Relaxed structures: TaNbVW

Films of TaNbVW with (110) faces were cut to different thicknesses. Each has the bulk's composition, and bare surfaces. The in-plane lattice was held at the bulk's, and all atoms relaxed.

TaNbVW (F-43m), relaxed in r2SCAN:
{"group": "F-43m", "cell": {"a": 6.394}, "sites": [["Nb", "4b", 0, 0, 0.5], ["Ta", "4a", 0, 0, 0], ["V", "4c", 0.25, 0.25, 0.25], ["W", "4d", 0.25, 0.25, 0.75]]}

TaNbVW (F-43m), relaxed in PBEsol:
{"group": "F-43m", "cell": {"a": 6.346}, "sites": [["Nb", "4b", 0, 0, 0.5], ["Ta", "4a", 0, 0, 0], ["V", "4c", 0.25, 0.25, 0.25], ["W", "4d", 0.25, 0.25, 0.75]]}

TaNbVW (F-43m), relaxed in r2SCAN+SOC:
{"group": "F-43m", "cell": {"a": 6.393}, "sites": [["Nb", "4b", 0, 0, 0.5], ["Ta", "4a", 0, 0, 0], ["V", "4c", 0.25, 0.25, 0.25], ["W", "4d", 0.25, 0.25, 0.75]]}

The (110) surface of TaNbVW (F-43m), 4.5 Å film, relaxed in r2SCAN:
8
Lattice="6.3941 0 0 0 4.5213 0 0 0 15.2438" pbc="T T F"
Nb 0.016 2.261 6.463
Ta 3.179 2.261 6.543
W 1.621 0 6.693
V 4.775 0 6.672
V 1.578 2.261 8.572
W 4.818 2.261 8.55
Ta 6.376 0 8.701
Nb 3.214 0 8.78

The (110) surface of TaNbVW (F-43m), 4.5 Å film, relaxed in PBEsol:
8
Lattice="6.3451 0 0 0 4.4867 0 0 0 15.2438" pbc="T T F"
Nb 0.015 2.243 6.477
Ta 3.156 2.243 6.542
W 1.607 0 6.688
V 4.74 0 6.681
V 1.567 2.243 8.563
W 4.779 2.243 8.555
Ta 6.328 0 8.702
Nb 3.188 0 8.767

The (110) surface of TaNbVW (F-43m), 4.5 Å film, relaxed in r2SCAN+SOC:
8
Lattice="6.393 0 0 0 4.5205 0 0 0 15.2438" pbc="T T F"
Nb 0.016 2.26 6.469
Ta 3.181 2.26 6.539
W 1.62 0 6.686
V 4.774 0 6.677
V 1.577 2.26 8.567
W 4.816 2.26 8.558
Ta 6.377 0 8.705
Nb 3.212 0 8.775

The (110) surface of TaNbVW (F-43m), 6.7 Å film, relaxed in r2SCAN:
12
Lattice="6.3941 0 0 0 4.5213 0 0 0 17.4876" pbc="T T F"
Nb 0.002 2.261 6.503
Ta 3.195 2.261 6.518
W 1.601 0 6.574
V 4.792 0 6.57
Ta 0.008 0 8.744
Nb 3.189 0 8.744
V 1.603 2.261 8.744
W 4.791 2.261 8.744
W 1.601 0 10.914
V 4.792 0 10.918
Nb 0.002 2.261 10.985
Ta 3.195 2.261 10.969

The (110) surface of TaNbVW (F-43m), 6.7 Å film, relaxed in PBEsol:
12
Lattice="6.3451 0 0 0 4.4867 0 0 0 17.4876" pbc="T T F"
Nb 0.002 2.243 6.516
Ta 3.171 2.243 6.528
W 1.588 0 6.585
V 4.755 0 6.591
Ta 0.007 0 8.744
Nb 3.167 0 8.744
V 1.591 2.243 8.744
W 4.755 2.243 8.744
W 1.588 0 10.902
V 4.755 0 10.897
Nb 0.002 2.243 10.972
Ta 3.171 2.243 10.959

The (110) surface of TaNbVW (F-43m), 6.7 Å film, relaxed in r2SCAN+SOC:
12
Lattice="6.393 0 0 0 4.5205 0 0 0 17.4876" pbc="T T F"
Nb 0.003 2.26 6.502
Ta 3.196 2.26 6.518
W 1.601 0 6.573
V 4.791 0 6.571
Ta 0.007 0 8.744
Nb 3.189 0 8.744
V 1.602 2.26 8.744
W 4.791 2.26 8.744
W 1.601 0 10.915
V 4.791 0 10.916
Nb 0.003 2.26 10.985
Ta 3.196 2.26 10.969

The (110) surface of TaNbVW (F-43m), 9.0 Å film, relaxed in r2SCAN:
16
Lattice="6.3941 0 0 0 4.5213 0 0 0 19.7314" pbc="T T F"
Nb 0.006 2.261 6.529
Ta 3.193 2.261 6.548
W 1.603 0 6.622
V 4.793 0 6.618
Ta 0.003 0 8.742
Nb 3.193 0 8.745
V 1.595 2.261 8.708
W 4.796 2.261 8.716
W 1.599 0 11.015
V 4.792 0 11.023
Ta 3.2 2.261 10.99
Nb 6.39 2.261 10.987
V 1.596 2.261 13.113
W 4.8 2.261 13.109
Nb 3.203 0 13.203
Ta 6.39 0 13.183

The (110) surface of TaNbVW (F-43m), 9.0 Å film, relaxed in PBEsol:
16
Lattice="6.3451 0 0 0 4.4867 0 0 0 19.7314" pbc="T T F"
Nb 0.004 2.243 6.542
W 1.59 0 6.63
V 4.754 0 6.633
Ta 3.168 2.243 6.559
Ta 0.003 0 8.747
Nb 3.17 0 8.748
V 1.584 2.243 8.715
W 4.76 2.243 8.725
W 1.587 0 11.007
V 4.757 0 11.016
Ta 3.176 2.243 10.984
Nb 6.343 2.243 10.983
V 1.582 2.243 13.099
W 4.763 2.243 13.101
Nb 3.177 0 13.189
Ta 6.341 0 13.172

The (110) surface of TaNbVW (F-43m), 9.0 Å film, relaxed in r2SCAN+SOC:
16
Lattice="6.393 0 0 0 4.5205 0 0 0 19.7314" pbc="T T F"
Nb 0.007 2.26 6.528
Ta 3.192 2.26 6.546
W 1.603 0 6.617
V 4.79 0 6.619
Ta 0.003 0 8.742
Nb 3.193 0 8.744
V 1.595 2.26 8.708
W 4.796 2.26 8.717
W 1.599 0 11.015
V 4.791 0 11.024
Ta 3.2 2.26 10.989
Nb 6.389 2.26 10.988
V 1.594 2.26 13.113
W 4.799 2.26 13.114
Nb 3.203 0 13.203
Ta 6.389 0 13.185

The (110) surface of TaNbVW (F-43m), 11.2 Å film, relaxed in r2SCAN:
20
Lattice="6.3941 0 0 0 4.5213 0 0 0 21.9753" pbc="T T F"
Nb 0.009 2.261 6.514
Ta 3.194 2.261 6.535
W 1.605 0 6.608
V 4.795 0 6.594
Ta 0.003 0 8.746
V 1.597 2.261 8.713
W 4.795 2.261 8.726
Nb 3.193 0 8.752
W 1.596 0 10.988
V 4.789 0 10.988
Ta 3.193 2.261 10.988
Nb 6.391 2.261 10.988
Ta 0.003 0 13.23
Nb 3.193 0 13.224
W 4.795 2.261 13.25
V 1.597 2.261 13.262
W 1.605 0 15.367
V 4.795 0 15.381
Ta 3.194 2.261 15.44
Nb 0.009 2.261 15.461

The (110) surface of TaNbVW (F-43m), 11.2 Å film, relaxed in PBEsol:
20
Lattice="6.3451 0 0 0 4.4867 0 0 0 21.9753" pbc="T T F"
Nb 0.006 2.243 6.534
W 1.592 0 6.622
V 4.757 0 6.616
Ta 3.17 2.243 6.552
V 1.585 2.243 8.724
W 4.758 2.243 8.738
Ta 0.003 0 8.757
Nb 3.169 0 8.761
W 1.585 0 10.988
V 4.755 0 10.988
Ta 3.169 2.243 10.988
Nb 6.343 2.243 10.988
Ta 0.003 0 13.218
Nb 3.169 0 13.215
W 4.758 2.243 13.237
V 1.585 2.243 13.251
W 1.592 0 15.354
V 4.757 0 15.36
Nb 0.006 2.243 15.441
Ta 3.17 2.243 15.423

The (110) surface of TaNbVW (F-43m), 11.2 Å film, relaxed in r2SCAN+SOC:
20
Lattice="6.393 0 0 0 4.5205 0 0 0 21.9753" pbc="T T F"
Nb 0.009 2.26 6.513
Ta 3.194 2.26 6.533
W 1.605 0 6.605
V 4.793 0 6.595
Ta 0.003 0 8.745
V 1.596 2.26 8.711
W 4.794 2.26 8.724
Nb 3.193 0 8.75
W 1.596 0 10.988
V 4.788 0 10.988
Ta 3.193 2.26 10.988
Nb 6.39 2.26 10.988
Ta 0.003 0 13.23
Nb 3.193 0 13.225
V 1.596 2.26 13.264
W 4.794 2.26 13.251
W 1.605 0 15.371
V 4.793 0 15.38
Ta 3.194 2.26 15.442
Nb 0.009 2.26 15.462
